Relaxed structures: Ag2CdZn3Ga2S8

In Ag2CdZn3Ga2S8 at 8 GPa, every Zn atom was replaced by Mg, Ca, Cu or Hg. Each began in the structure of Ag2CdZn3Ga2S8, and the atoms and the lattice relaxed at 8 GPa within its symmetry.

Ag2CdZn3Ga2S8 (P1), at 8 GPa, relaxed in r2SCAN (VASP):
16
Lattice="-0.0232 -6.2585 0.0007 -6.4455 -0.0126 -0.0088 0.0054 0.0076 -7.679" pbc="T T T"
S -0.051 -2.478 -7.675
S -2.257 -5.329 -7.592
Ag -6.407 -0.081 -7.607
S -3.261 -2.238 -5.916
Zn -3.237 -6.233 -5.787
Zn -5.374 -3.087 -5.774
S -5.321 -5.359 -5.658
S -2.071 -5.55 -3.981
Ag -2.032 -3.103 -3.974
Ga -6.394 -6.201 -3.897
S -6.205 -2.179 -3.856
S -5.561 -5.367 -2.016
Zn -5.411 -3.102 -1.924
S -3.221 -2.475 -1.882
Cd -3.237 -0.008 -1.948
Ga -2.214 -3.113 -0.002

Ag2CdZn3Ga2S8 (P1), at 8 GPa, relaxed in PBEsol (GPAW):
16
Lattice="-0.0162 -6.2319 -0.0007 -6.4355 -0.0054 -0.0097 0.0042 0.0058 -7.6069" pbc="T T T"
S -0.023 -2.444 -7.605
S -2.241 -5.328 -7.539
Ag -6.428 -0.068 -7.519
S -3.257 -2.223 -5.827
Zn -3.228 -6.206 -5.74
Zn -5.357 -3.071 -5.725
S -5.298 -5.328 -5.633
Ga -6.382 -6.175 -3.856
S -2.083 -5.504 -3.941
Ag -2.015 -3.094 -3.939
S -6.211 -2.199 -3.818
S -5.536 -5.343 -1.955
Zn -5.384 -3.092 -1.904
S -3.216 -2.445 -1.906
Cd -3.249 -0.005 -1.939
Ga -2.199 -3.088 -0.009

Ag2CdMg3Ga2S8 (P1), at 8 GPa, relaxed in r2SCAN (VASP):
16
Lattice="-0.0273 -6.3279 -0.0148 -6.5293 -0.0167 0.0004 0.0164 -0.0113 -7.8446" pbc="T T T"
S -2.25 -5.387 -7.829
Ag -6.451 -0.045 -7.645
S -3.276 -2.341 -6.146
Mg -3.214 -6.325 -5.914
Mg -5.504 -3.123 -5.93
S -5.403 -5.471 -5.665
Ag -2.109 -3.12 -4.13
S -2.054 -5.582 -4.011
Ga -6.48 -6.294 -3.892
S -6.353 -2.192 -3.942
S -5.597 -5.538 -1.998
Mg -5.497 -3.174 -1.979
S -3.225 -2.501 -1.978
Cd -3.231 -0.029 -1.991
Ga -2.243 -3.154 -0.092
S -0.128 -2.446 -0.047

Ag2CdMg3Ga2S8 (P1), at 8 GPa, relaxed in PBEsol (GPAW):
16
Lattice="-0.0146 -6.2968 -0.0099 -6.5351 -0.0035 0.009 0.0268 -0.0054 -7.7636" pbc="T T T"
Ag -6.469 -6.286 -7.438
S -3.323 -2.328 -6.117
Mg -3.145 -6.293 -5.859
Mg -5.555 -3.099 -5.872
S -5.321 -5.424 -5.524
Ag -2.103 -3.09 -4.183
S -2.027 -5.508 -3.948
S -6.393 -2.196 -3.874
Ga -6.457 -6.252 -3.765
S -3.228 -2.481 -2.067
Cd -3.235 -0.038 -1.996
Mg -5.487 -3.17 -1.933
S -5.556 -5.533 -1.84
Ga -2.257 -3.127 -0.149
S -0.144 -2.365 -0.064
S -2.216 -5.369 -0.025

Ag2CdCa3Ga2S8 (P1), at 8 GPa, relaxed in r2SCAN (VASP):
16
Lattice="-0.3547 -6.6536 -0.1054 -6.4621 -0.3499 0.9269 1.1129 -0.1173 -7.3235" pbc="T T T"
S -0.161 -5.108 -7.18
S -3.197 -3.767 -5.857
Ag -4.473 -1.522 -5.885
Ca -1.913 -6.619 -5.712
Ca -5.337 -4.252 -4.225
S -4.182 -6.781 -3.957
S -0.2 -1.885 -3.898
Ag -2.594 -2.399 -3.692
S -0.882 -5.137 -3.601
Ga -5.477 -0.478 -2.307
S -3.768 -3.752 -2.038
Cd -2.59 -6.21 -1.91
Ca -6.168 -3.916 -0.692
S -4.901 -6.65 -0.453
S -1.417 -1.545 -0.301
Ga -2.754 -3.316 -0.1

Ag2CdCa3Ga2S8 (P1), at 8 GPa, relaxed in PBEsol (GPAW):
16
Lattice="-0.3522 -6.5809 -0.119 -6.4033 -0.345 0.9327 1.1191 -0.1327 -7.2621" pbc="T T T"
S -0.101 -5.118 -7.141
Ag -4.35 -1.546 -5.858
S -3.155 -3.782 -5.772
Ca -1.848 -6.576 -5.66
Ca -5.322 -4.182 -4.206
S -4.143 -6.688 -3.964
S -0.237 -1.899 -3.839
Ag -2.621 -2.35 -3.655
S -0.902 -5.054 -3.582
Ga -5.424 -0.472 -2.267
S -3.753 -3.742 -2.047
Cd -2.559 -6.162 -1.918
Ca -6.111 -3.869 -0.673
S -4.823 -6.529 -0.423
S -1.364 -1.507 -0.283
Ga -2.719 -3.296 -0.099

Ag2CdCu3Ga2S8 (P1), at 8 GPa, relaxed in r2SCAN (VASP):
16
Lattice="-0.0165 -6.2605 0.0098 -6.2229 -0.0072 0.027 0.046 0.0186 -7.5853" pbc="T T T"
Ga -2.019 -3.096 -7.54
S -6.082 -2.465 -7.544
Ag -6.099 -0.086 -7.524
S -2.104 -5.318 -7.391
S -3.099 -2.199 -5.795
Cu -3.171 -0.027 -5.73
S -5.118 -5.286 -5.569
Cu -5.121 -3.091 -5.649
S -2.103 -5.56 -3.947
Ag -1.924 -3.15 -3.898
Ga -6.193 -6.215 -3.843
S -5.949 -2.182 -3.796
S -5.412 -5.276 -1.979
Cu -5.229 -3.058 -1.898
S -3.085 -2.476 -1.833
Cd -3.135 -0.011 -1.845

Ag2CdCu3Ga2S8 (P1), at 8 GPa, relaxed in PBEsol (GPAW):
16
Lattice="-0.0083 -6.253 0.0077 -6.2038 0.0008 0.0431 0.0658 0.0161 -7.5207" pbc="T T T"
Ga -1.978 -3.081 -7.468
Ag -6.08 -0.079 -7.454
S -2.06 -5.329 -7.318
S -3.072 -2.19 -5.702
Cu -3.15 -0.026 -5.671
Cu -5.079 -3.09 -5.597
S -5.081 -5.271 -5.543
S -2.108 -5.525 -3.89
Ga -6.165 -6.206 -3.799
Ag -1.904 -3.153 -3.842
S -5.933 -2.203 -3.764
S -5.355 -5.265 -1.921
Cu -5.204 -3.064 -1.88
S -3.081 -2.451 -1.841
Cd -3.117 -0.016 -1.81
S -6.074 -2.446 0.042

Ag2CdHg3Ga2S8 (P1), at 8 GPa, relaxed in r2SCAN (VASP):
16
Lattice="0.029 -6.3397 -0.1016 -6.7158 0.0409 -0.113 -0.116 -0.1169 -7.7843" pbc="T T T"
S -2.145 -5.414 -7.811
S -0.491 -2.252 -7.791
Ga -2.526 -3.218 -7.658
S -5.604 -5.798 -6.381
Hg -5.842 -3.354 -6.098
S -3.443 -2.65 -5.707
Hg -3.272 -0.176 -5.697
Ga -6.577 -6.353 -4.435
S -1.865 -5.466 -4.021
S -0.088 -2.243 -4.002
Ag -2.376 -3.047 -3.455
S -5.214 -5.443 -2.889
Hg -6.134 -3.365 -1.945
Cd -3.046 -0.035 -1.895
S -3.675 -2.381 -1.553
Ag -6.475 -6.084 -0.906

Ag2CdHg3Ga2S8 (P1), at 8 GPa, relaxed in PBEsol (GPAW):
16
Lattice="-0.0021 -6.2051 -0.033 -6.7205 0.0097 -0.2027 -0.2222 -0.0332 -7.6599" pbc="T T T"
S -2.224 -5.297 -7.675
S -0.632 -2.091 -7.661
Ga -2.651 -3.1 -7.418
S -5.622 -5.689 -6.416
Hg -5.936 -3.256 -6.17
Hg -3.291 -0.138 -5.618
S -3.619 -2.582 -5.44
Ga -6.623 -6.198 -4.447
S -0.318 -2.194 -3.991
S -1.905 -5.207 -3.933
Ag -2.534 -2.855 -3.199
S -5.165 -5.368 -2.917
Hg -6.208 -3.279 -2.11
Cd -2.969 -0.109 -1.971
S -3.863 -2.288 -1.317
Ag -6.491 -5.937 -0.997
